Crystal record: EuZn2Ge2 (P4/nmm)

The starting structure is Materials Project mp-19808.

VASP relaxed the atoms and the lattice in PBE+U, with PBE PAW potentials (Zn, Ge_d, Eu), a 520 eV cutoff, Gaussian smearing of 0.1 eV, U = 6 eV on Eu f and 6×6×1 k-points along the computed cell's own vectors. The spins are collinear and spin–orbit coupling is left out, so no moment has an orbital part. An atom's moment is the part within a sphere round it, so the atoms' moments needn't add up to the cell's. In a test, a search of spin orders like the one below ended with antiparallel spins for three in four known antiferromagnets, and with parallel ones for seven in eight ferromagnets.

Computing times, on virtual CPUs of a shared Intel Xeon server
Method | k-points | Work | Runs | Total CPU time
PBE+U (VASP) | 6×6×1 | 1 cell of 20 atoms, relaxed | 14 | 25 h
A total includes any relaxation, mostly from another method's geometry, and further runs for band edges, spin states, other properties or references, whose cells and meshes can differ.

The PBE+U formation energy is against the pure elements, each relaxed by the same method, and has no fitted corrections. In a test on known compounds, such values lay typically 0.05 eV per atom from measured enthalpies, and over 0.18 in one case of ten. It doesn't show whether the crystal is stable against other compounds.

The crystal is tetragonal (P4/nmm). Its 20-atom cell in extended XYZ format, in Å:
20
Lattice="4.3621 0 0 0 4.3621 0 0 0 21.5923" pbc="T T T"
Zn 2.181 2.181 5.398
Zn 0 0 5.398
Zn 2.181 0 1.447
Zn 0 2.181 9.35
Zn 2.181 2.181 16.194
Zn 0 0 16.194
Zn 2.181 0 12.243
Zn 0 2.181 20.146
Ge 0 0 0
Ge 2.181 2.181 0
Ge 2.181 0 3.948
Ge 0 2.181 6.848
Ge 0 0 10.796
Ge 2.181 2.181 10.796
Ge 2.181 0 14.744
Ge 0 2.181 17.645
Eu 0 2.181 2.715
Eu 2.181 0 8.081
Eu 0 2.181 13.511
Eu 2.181 0 18.877

Spin moments in μB, in the same order of atoms:
PBE+U: −0.01 −0.01 0.00 0.00 0.01 0.01 0.00 0.00 0.00 0.00 −0.02 −0.02 0.00 0.00 0.02 0.02 6.73 6.73 −6.73 −6.73

Net spin moment of the 20-atom cell: PBE+U gives 0.00 μB
Formation energy: PBE+U gives −0.387 eV/atom
Volume: PBE+U gives 20.54 Å³ per atom

In PBE+U the state given has antiparallel spins that cancel, and no gap or one of under 0.1 eV. Its spins started with sizes of 7 μB on Eu. The cell was doubled to hold this order. The crystal was first relaxed from a start with parallel spins, and two other patterns of signs were then tried at that geometry. The lower lay 2 meV per atom of Eu below the first state, so it was relaxed in its turn and is the one given. The first had parallel spins, with a net moment of 28.01 μB for this cell. So small a difference leaves the true order open. The relaxation kept the symmetry of the atoms and their starting spins. Any distortions of under 0.02 Å were then averaged out.

The measured lattice constant a is 4.3095 Å (Grytsiv et al., 2002), while PBE+U gives 4.362 Å. The measured lattice constant c is 10.7926 Å (Grytsiv et al., 2002), while PBE+U gives 10.796 Å.